Relaxed structures: FeNi2

In FeNi2, one Fe atom in 9 (site 1 of 2) was replaced by Co or Au. All runs used one cell of 27 atoms, in which the atoms and the lattice relaxed.

FeNi2 (P-62m), spin-polarized, relaxed in HSE06 (doubtful: the cells may be in different spin or electronic states, so their differences needn't come from the stated change):
{"group": "P-62m", "cell": {"a": 6.964, "c": 2.465}, "sites": [["Fe", "1a", 0, 0, 0], ["Fe", "2d", "1/3", "2/3", 0.5], ["Ni", "3f", 0, 0.6485, 0], ["Ni", "3g", 0, 0.312, 0.5]]}

Co substituting for Fe (site 1 of 2) in FeNi2 (P-62m), 1 in 9, spin-polarized, relaxed in r2SCAN:
{"group": "P-62m", "cell": {"a": 6.821, "c": 7.358}, "sites": [["Co", "1a", 0, 0, 0], ["Fe", "2d", "1/3", "2/3", 0.5], ["Fe", "2e", 0, 0, 0.3272], ["Fe", "4h", "1/3", "2/3", 0.166], ["Ni", "3f", 0, 0.3526, 0], ["Ni", "3g", 0, 0.6961, 0.5], ["Ni", "6i", 0, 0.3575, 0.3339], ["Ni", "6i", 0, 0.6909, 0.1653]]}

Co substituting for Fe (site 1 of 2) in FeNi2 (P-62m), 1 in 9, spin-polarized, relaxed in PBEsol:
{"group": "P-62m", "cell": {"a": 6.76, "c": 7.312}, "sites": [["Co", "1a", 0, 0, 0], ["Fe", "2d", "1/3", "2/3", 0.5], ["Fe", "2e", 0, 0, 0.3288], ["Fe", "4h", "1/3", "2/3", 0.1664], ["Ni", "3f", 0, 0.3557, 0], ["Ni", "3g", 0, 0.6956, 0.5], ["Ni", "6i", 0, 0.3579, 0.3335], ["Ni", "6i", 0, 0.692, 0.1655]]}

Co substituting for Fe (site 1 of 2) in FeNi2 (P-62m), 1 in 9, spin-polarized, relaxed in HSE06 (doubtful: the cells may be in different spin or electronic states, so their differences needn't come from the stated change):
{"group": "P-62m", "cell": {"a": 6.956, "c": 7.485}, "sites": [["Co", "1a", 0, 0, 0], ["Fe", "2d", "1/3", "2/3", 0.5], ["Fe", "2e", 0, 0, 0.3183], ["Fe", "4h", "1/3", "2/3", 0.1663], ["Ni", "3f", 0, 0.3498, 0], ["Ni", "3g", 0, 0.6972, 0.5], ["Ni", "6i", 0, 0.3587, 0.3351], ["Ni", "6i", 0, 0.6875, 0.1627]]}

Au substituting for Fe (site 1 of 2) in FeNi2 (P-62m), 1 in 9, spin-polarized, relaxed in r2SCAN:
{"group": "P-62m", "cell": {"a": 6.879, "c": 7.435}, "sites": [["Au", "1a", 0, 0, 0], ["Fe", "2d", "1/3", "2/3", 0.5], ["Fe", "2e", 0, 0, 0.3389], ["Fe", "4h", "1/3", "2/3", 0.1671], ["Ni", "3f", 0, 0.3669, 0], ["Ni", "3g", 0, 0.6952, 0.5], ["Ni", "6i", 0, 0.3578, 0.3346], ["Ni", "6i", 0, 0.6821, 0.1724]]}

Au substituting for Fe (site 1 of 2) in FeNi2 (P-62m), 1 in 9, spin-polarized, relaxed in PBEsol:
{"group": "P-62m", "cell": {"a": 6.822, "c": 7.379}, "sites": [["Au", "1a", 0, 0, 0], ["Fe", "2d", "1/3", "2/3", 0.5], ["Fe", "2e", 0, 0, 0.3405], ["Fe", "4h", "1/3", "2/3", 0.1676], ["Ni", "3f", 0, 0.3689, 0], ["Ni", "3g", 0, 0.6923, 0.5], ["Ni", "6i", 0, 0.3572, 0.3341], ["Ni", "6i", 0, 0.6834, 0.173]]}

Au substituting for Fe (site 1 of 2) in FeNi2 (P-62m), 1 in 9, spin-polarized, relaxed in HSE06 (doubtful: the cells may be in different spin or electronic states, so their differences needn't come from the stated change):
{"group": "P-62m", "cell": {"a": 7.04, "c": 7.612}, "sites": [["Au", "1a", 0, 0, 0], ["Fe", "2d", "1/3", "2/3", 0.5], ["Fe", "2e", 0, 0, 0.3382], ["Fe", "4h", "1/3", "2/3", 0.1717], ["Ni", "3f", 0, 0.3761, 0], ["Ni", "3g", 0, 0.6915, 0.5], ["Ni", "6i", 0, 0.3543, 0.3357], ["Ni", "6i", 0, 0.6852, 0.1681]]}
